Relaxed structures: NbW4S10

One point defect at a time was put into NbW4S10: S vacancy (site 3 of 10); S vacancy (site 6 of 10). The perfect cell has 30 atoms. Its lattice was held, and the atoms relaxed.

NbW4S10 (Cm), relaxed in rVV10:
{"group": "Cm", "cell": {"a": 12.386, "b": 3.254, "c": 14.518, "beta": 106.19}, "sites": [["Nb", "2a", 0.3995, 0, 0.7974], ["S", "2a", 0.048, 0.5, 0.3508], ["S", "2a", 0.0886, 0.5, 0.9193], ["S", "2a", 0.1467, 0, 0.5484], ["S", "2a", 0.1887, 0, 0.1188], ["S", "2a", 0.2441, 0.5, 0.7462], ["S", "2a", 0.2876, 0.5, 0.3168], ["S", "2a", 0.3507, 0, 0.9537], ["S", "2a", 0.3858, 0, 0.5143], ["S", "2a", 0.4498, 0.5, 0.1528], ["S", "2a", 0.4863, 0.5, 0.7113], ["W", "2a", 0.003, 0, 0.0032], ["W", "2a", 0.102, 0.5, 0.2018], ["W", "2a", 0.2005, 0, 0.3995], ["W", "2a", 0.2991, 0.5, 0.5972]]}

A neutral S vacancy (site 3 of 10) in NbW4S10 (Cm), 30-atom cell, relaxed in r2SCAN+D3(BJ):
29
Lattice="-6.1477 1.6043 -0.0664 0 6.4172 0 -1.9525 -1.6043 -13.7706" pbc="T T T"
W -8.038 0.005 -13.778
W -8.035 3.203 -13.756
S -6.301 0.027 -12.072
S -6.295 3.179 -12.06
S -3.209 1.58 -11.669
S -3.208 4.835 -11.683
W -1.573 3.209 -10.952
W -1.584 -0.003 -10.894
S -5.964 4.815 -9.437
S -2.921 0.005 -8.942
S -2.866 3.205 -8.927
W -1.229 1.55 -8.3
W -1.235 4.868 -8.302
S -5.553 3.169 -6.835
S -5.556 6.457 -6.839
S -2.447 1.618 -6.258
S -2.452 4.8 -6.257
W -6.934 1.603 -5.663
W -6.908 4.814 -5.657
S -5.089 1.604 -4.082
S -5.096 4.813 -4.069
S -2.036 0 -3.527
S -2.012 3.209 -3.532
Nb -6.482 3.191 -2.866
Nb -6.482 6.436 -2.874
S -4.691 3.215 -1.141
S -4.693 6.411 -1.123
S -1.58 1.61 -0.661
S -1.574 4.807 -0.651

A neutral S vacancy (site 3 of 10) in NbW4S10 (Cm), 30-atom cell, relaxed in rVV10:
29
Lattice="-6.1926 1.627 -0.073 0 6.5081 0 -1.9794 -1.627 -13.9666" pbc="T T T"
W -8.107 0.004 -13.975
W -8.105 3.25 -13.966
S -6.341 0.029 -12.246
S -6.338 3.224 -12.241
S -3.255 1.605 -11.84
S -3.254 4.903 -11.848
W -1.594 3.254 -11.108
W -1.604 -0.002 -11.048
S -6.004 4.883 -9.576
S -2.969 0.006 -9.07
S -2.912 3.249 -9.056
W -1.248 1.57 -8.42
W -1.255 4.938 -8.421
S -5.587 3.214 -6.939
S -5.59 6.549 -6.944
S -2.484 1.64 -6.344
S -2.49 4.869 -6.343
W -6.99 1.626 -5.747
W -6.964 4.883 -5.741
S -5.121 1.626 -4.139
S -5.119 4.882 -4.134
S -2.059 -0.001 -3.571
S -2.044 3.255 -3.58
Nb -6.53 3.247 -2.915
Nb -6.53 6.516 -2.917
S -4.712 3.257 -1.164
S -4.712 6.505 -1.148
S -1.602 1.629 -0.672
S -1.598 4.878 -0.664

A neutral S vacancy (site 6 of 10) in NbW4S10 (Cm), 30-atom cell, relaxed in r2SCAN+D3(BJ):
29
Lattice="-6.1477 1.6043 -0.0664 0 6.4172 0 -1.9525 -1.6043 -13.7706" pbc="T T T"
W -1.982 1.612 -13.721
W -1.982 4.805 -13.727
S -6.329 0.001 -12.189
S -6.328 3.208 -12.182
S -3.217 4.814 -11.653
S -3.213 1.604 -11.64
W -1.554 -0.006 -10.965
W -1.554 3.215 -10.964
S -5.867 1.586 -9.461
S -5.867 4.832 -9.46
S -2.758 -0.029 -8.861
S -2.759 3.238 -8.857
W -7.249 3.209 -8.307
W -7.216 6.417 -8.269
S -5.475 3.211 -6.692
S -5.414 6.416 -6.736
S -2.371 1.604 -6.245
W -6.884 1.534 -5.669
W -6.889 4.884 -5.668
S -5.138 1.615 -4.041
S -5.141 4.801 -4.043
S -2.092 3.251 -3.634
S -2.093 6.373 -3.636
Nb -0.454 1.603 -2.787
Nb -0.423 4.814 -2.834
S -4.794 3.21 -1.174
S -4.785 6.415 -1.153
S -1.686 1.605 -0.663
S -1.674 4.811 -0.663

A neutral S vacancy (site 6 of 10) in NbW4S10 (Cm), 30-atom cell, relaxed in rVV10:
29
Lattice="-6.1926 1.627 -0.073 0 6.5081 0 -1.9794 -1.627 -13.9666" pbc="T T T"
W -2.013 1.633 -13.92
W -2.012 4.875 -13.925
S -6.377 0.001 -12.369
S -6.376 3.254 -12.363
S -3.263 1.627 -11.807
S -3.266 4.882 -11.819
W -1.578 -0.005 -11.121
W -1.578 3.26 -11.12
S -5.906 1.61 -9.602
S -5.907 4.899 -9.601
S -2.798 -0.03 -8.983
S -2.799 3.285 -8.98
W -7.309 3.254 -8.429
W -7.275 6.508 -8.388
S -5.505 3.256 -6.794
S -5.44 6.506 -6.836
S -2.406 1.626 -6.331
W -6.937 1.556 -5.753
W -6.941 4.952 -5.753
S -5.166 1.638 -4.098
S -5.168 4.869 -4.101
S -2.123 3.296 -3.685
S -2.122 6.464 -3.687
Nb -0.429 4.881 -2.875
Nb -0.46 1.626 -2.83
S -4.819 3.255 -1.197
S -4.812 6.507 -1.178
S -1.715 1.628 -0.678
S -1.702 4.879 -0.678
